Relaxed structures: Ti5V2C3

In Ti5V2C3, one C atom in 12 (site 1 of 2) was replaced by B or O. All runs used one cell of 40 atoms, in which the atoms and the lattice relaxed.

Ti5V2C3 (R-3m), relaxed in r2SCAN:
{"group": "R-3m", "cell": {"a": 2.985, "c": 49.457}, "sites": [["C", "3a", 0, 0, 0], ["C", "6c", 0, 0, 0.1404], ["Ti", "3b", 0, 0, 0.5], ["Ti", "6c", 0, 0, 0.2162], ["Ti", "6c", 0, 0, 0.3088], ["V", "6c", 0, 0, 0.4039]]}

Ti5V2C3 (R-3m), relaxed in PBEsol:
{"group": "R-3m", "cell": {"a": 2.963, "c": 48.775}, "sites": [["C", "3a", 0, 0, 0], ["C", "6c", 0, 0, 0.1403], ["Ti", "3b", 0, 0, 0.5], ["Ti", "6c", 0, 0, 0.2167], ["Ti", "6c", 0, 0, 0.3085], ["V", "6c", 0, 0, 0.4039]]}

Ti5V2C3 (R-3m), relaxed in r2SCAN+D3(BJ)-ATM:
{"group": "R-3m", "cell": {"a": 2.975, "c": 49.238}, "sites": [["C", "3a", 0, 0, 0], ["C", "6c", 0, 0, 0.1404], ["Ti", "3b", 0, 0, 0.5], ["Ti", "6c", 0, 0, 0.2164], ["Ti", "6c", 0, 0, 0.3087], ["V", "6c", 0, 0, 0.4039]]}

B substituting for C (site 1 of 2) in Ti5V2C3 (R-3m), 1 in 12, relaxed in r2SCAN:
{"group": "R3m", "cell": {"a": 5.992, "c": 49.643}, "sites": [["B", "3a", 0, 0, 0.1399], ["C", "3a", 0, 0, 0], ["C", "3a", 0, 0, 0.86], ["C", "9b", 0, 0.5, 0.9999], ["C", "9b", 0.001, 0.5005, 0.1406], ["C", "9b", 0.1673, 0.3346, 0.193], ["Ti", "3a", 0, 0, 0.2156], ["Ti", "3a", 0, 0, 0.3094], ["Ti", "3a", 0, 0, 0.5], ["Ti", "3a", 0, 0, 0.6904], ["Ti", "3a", 0, 0, 0.7849], ["Ti", "9b", 0.0015, 0.5008, 0.2164], ["Ti", "9b", 0.0034, 0.5017, 0.5004], ["Ti", "9b", 0.1667, 0.3334, 0.0244], ["Ti", "9b", 0.1669, 0.3338, 0.6421], ["Ti", "9b", 0.1709, 0.3417, 0.1165], ["V", "3a", 0, 0, 0.4038], ["V", "3a", 0, 0, 0.5963], ["V", "9b", 0.0373, 0.5186, 0.4038], ["V", "9b", 0.1836, 0.3673, 0.9294]]}

B substituting for C (site 1 of 2) in Ti5V2C3 (R-3m), 1 in 12, relaxed in PBEsol:
{"group": "R3m", "cell": {"a": 5.945, "c": 48.877}, "sites": [["B", "3a", 0, 0, 0.1397], ["C", "3a", 0, 0, 0], ["C", "3a", 0, 0, 0.8601], ["C", "9b", 0, 0.5, 0], ["C", "9b", 0.0012, 0.5006, 0.1403], ["C", "9b", 0.1673, 0.3345, 0.1931], ["Ti", "3a", 0, 0, 0.2161], ["Ti", "3a", 0, 0, 0.3091], ["Ti", "3a", 0, 0, 0.4999], ["Ti", "3a", 0, 0, 0.6909], ["Ti", "3a", 0, 0, 0.7843], ["Ti", "9b", 0.0004, 0.5002, 0.6915], ["Ti", "9b", 0.0013, 0.5006, 0.2169], ["Ti", "9b", 0.004, 0.502, 0.5004], ["Ti", "9b", 0.1669, 0.3339, 0.6419], ["Ti", "9b", 0.1707, 0.3414, 0.1158], ["V", "3a", 0, 0, 0.4037], ["V", "3a", 0, 0, 0.5963], ["V", "9b", 0.0295, 0.5147, 0.4039], ["V", "9b", 0.1801, 0.3602, 0.9294]]}

B substituting for C (site 1 of 2) in Ti5V2C3 (R-3m), 1 in 12, relaxed in r2SCAN+D3(BJ)-ATM:
{"group": "R3m", "cell": {"a": 5.971, "c": 49.389}, "sites": [["B", "3a", 0, 0, 0.1398], ["C", "3a", 0, 0, 0.86], ["C", "3a", 0, 0, 0], ["C", "9b", 0, 0.5, 0], ["C", "9b", 0.001, 0.5005, 0.1405], ["C", "9b", 0.1673, 0.3346, 0.1931], ["Ti", "3a", 0, 0, 0.2159], ["Ti", "3a", 0, 0, 0.3092], ["Ti", "3a", 0, 0, 0.5], ["Ti", "3a", 0, 0, 0.6906], ["Ti", "3a", 0, 0, 0.7846], ["Ti", "9b", 0.0001, 0.5, 0.6912], ["Ti", "9b", 0.0014, 0.5007, 0.2166], ["Ti", "9b", 0.0034, 0.5017, 0.5004], ["Ti", "9b", 0.1669, 0.3339, 0.642], ["Ti", "9b", 0.1707, 0.3414, 0.1163], ["V", "3a", 0, 0, 0.4037], ["V", "3a", 0, 0, 0.5963], ["V", "9b", 0.0351, 0.5176, 0.4038], ["V", "9b", 0.1824, 0.3648, 0.9295]]}

O substituting for C (site 1 of 2) in Ti5V2C3 (R-3m), 1 in 12, relaxed in r2SCAN:
{"group": "R3m", "cell": {"a": 5.967, "c": 49.491}, "sites": [["C", "3a", 0, 0, 0.8594], ["C", "3a", 0, 0, 0.9995], ["C", "9b", 0.0004, 0.5002, 0.859], ["C", "9b", 0.1677, 0.3354, 0.4736], ["C", "9b", 0.1678, 0.3356, 0.3337], ["O", "3a", 0, 0, 0.1408], ["Ti", "3a", 0, 0, 0.2156], ["Ti", "3a", 0, 0, 0.3095], ["Ti", "3a", 0, 0, 0.4999], ["Ti", "3a", 0, 0, 0.6922], ["Ti", "3a", 0, 0, 0.7825], ["Ti", "9b", 0.0008, 0.5004, 0.6911], ["Ti", "9b", 0.0012, 0.5006, 0.2162], ["Ti", "9b", 0.0014, 0.5007, 0.3089], ["Ti", "9b", 0.0054, 0.5027, 0.5002], ["Ti", "9b", 0.1675, 0.3351, 0.1171], ["V", "3a", 0, 0, 0.4043], ["V", "3a", 0, 0, 0.5957], ["V", "9b", 0.1846, 0.3692, 0.9293], ["V", "9b", 0.1875, 0.375, 0.7378]]}

O substituting for C (site 1 of 2) in Ti5V2C3 (R-3m), 1 in 12, relaxed in PBEsol:
{"group": "R3m", "cell": {"a": 5.919, "c": 48.876}, "sites": [["C", "3a", 0, 0, 0.8596], ["C", "3a", 0, 0, 0.9995], ["C", "9b", 0.0003, 0.5002, 0.8594], ["C", "9b", 0.1677, 0.3355, 0.4736], ["C", "9b", 0.1678, 0.3356, 0.3336], ["O", "3a", 0, 0, 0.1406], ["Ti", "3a", 0, 0, 0.2162], ["Ti", "3a", 0, 0, 0.3091], ["Ti", "3a", 0, 0, 0.5], ["Ti", "3a", 0, 0, 0.6922], ["Ti", "3a", 0, 0, 0.7822], ["Ti", "9b", 0.0005, 0.5002, 0.2167], ["Ti", "9b", 0.0007, 0.5003, 0.6912], ["Ti", "9b", 0.0009, 0.5004, 0.3085], ["Ti", "9b", 0.0045, 0.5022, 0.5002], ["Ti", "9b", 0.1674, 0.3349, 0.1168], ["V", "3a", 0, 0, 0.4041], ["V", "3a", 0, 0, 0.5957], ["V", "9b", 0.1797, 0.3595, 0.9293], ["V", "9b", 0.1861, 0.3721, 0.7377]]}

O substituting for C (site 1 of 2) in Ti5V2C3 (R-3m), 1 in 12, relaxed in r2SCAN+D3(BJ)-ATM:
{"group": "R3m", "cell": {"a": 5.947, "c": 49.255}, "sites": [["C", "3a", 0, 0, 0.8594], ["C", "3a", 0, 0, 0.9995], ["C", "9b", 0.0004, 0.5002, 0.8592], ["C", "9b", 0.1677, 0.3354, 0.4736], ["C", "9b", 0.1678, 0.3357, 0.3336], ["O", "3a", 0, 0, 0.1408], ["Ti", "3a", 0, 0, 0.2159], ["Ti", "3a", 0, 0, 0.3093], ["Ti", "3a", 0, 0, 0.5], ["Ti", "3a", 0, 0, 0.6923], ["Ti", "3a", 0, 0, 0.7823], ["Ti", "9b", 0.0007, 0.5004, 0.6911], ["Ti", "9b", 0.001, 0.5005, 0.2165], ["Ti", "9b", 0.0012, 0.5006, 0.3087], ["Ti", "9b", 0.0052, 0.5026, 0.5002], ["Ti", "9b", 0.1675, 0.335, 0.1169], ["V", "3a", 0, 0, 0.4042], ["V", "3a", 0, 0, 0.5957], ["V", "9b", 0.1831, 0.3662, 0.9293], ["V", "9b", 0.1864, 0.3727, 0.7377]]}
